Computed properties of Ti2Nb2CoRu3 (Fmmm)

This crystal was modelled from TaNbRu2 (P4/mmm; itself made from TaRu by substitution) by replacing Ta by Ti, then replacing 25% of the Ru by Co in an ordered pattern.

How was it computed?
We optimised the atoms and lattice with plane-wave PBEsol in VASP, keeping the symmetry. For comparison we relaxed it with the machine-learned potential MACE-MPA-0.

Computing times, on virtual CPUs of a shared server
Method | k-points | One run
PBEsol (VASP) | 9×9×9 | 2.6 min on 16 CPUs
MACE-MPA-0 | n/a | under 1 s on 1 CPU
One run is the wall time to compute the 8-atom cell from scratch, at fixed geometry with those k-points, plus any analysis of its bands, orbitals and charges, which differs between methods.

The density of states is a broadened average over interpolated bands, and can be 20% or more from the value at the Fermi level itself. The spins were started parallel, and another order may lie lower.

Where are the atoms?
The crystal is orthorhombic (Fmmm). Its primitive cell in extended XYZ format, in Å:
8
Lattice="4.3389 0 3.0767 0 4.3605 3.0767 0 -4.3605 3.0767" pbc="T T T"
Nb 2.169 -2.18 4.615
Nb 2.169 2.18 4.615
Co 0 -2.18 3.077
Ru 0 2.18 3.077
Ru 2.169 0 6.153
Ru 2.169 0 3.077
Ti 0 0 1.538
Ti 0 0 4.615

What is known of its stability?
At 0 K, MACE-MPA-0 finds no imaginary vibration in a supercell of 64 atoms.

What does the calculation predict?
Property | PBEsol | MACE-MPA-0
Formation energy (eV/atom) | −0.393 | −0.392
Spin moment per atom (μB) | 0.24 | n/a
Volume per atom (Å³) | 14.55 | 15.01
Bulk modulus (GPa) | n/a | 203
Density of states within 0.4 eV of E_F (states/eV per atom) | 0.76 | n/a

It has no band gap in PBEsol, and the states at the Fermi level are mainly Ru d, Ti d and Nb d.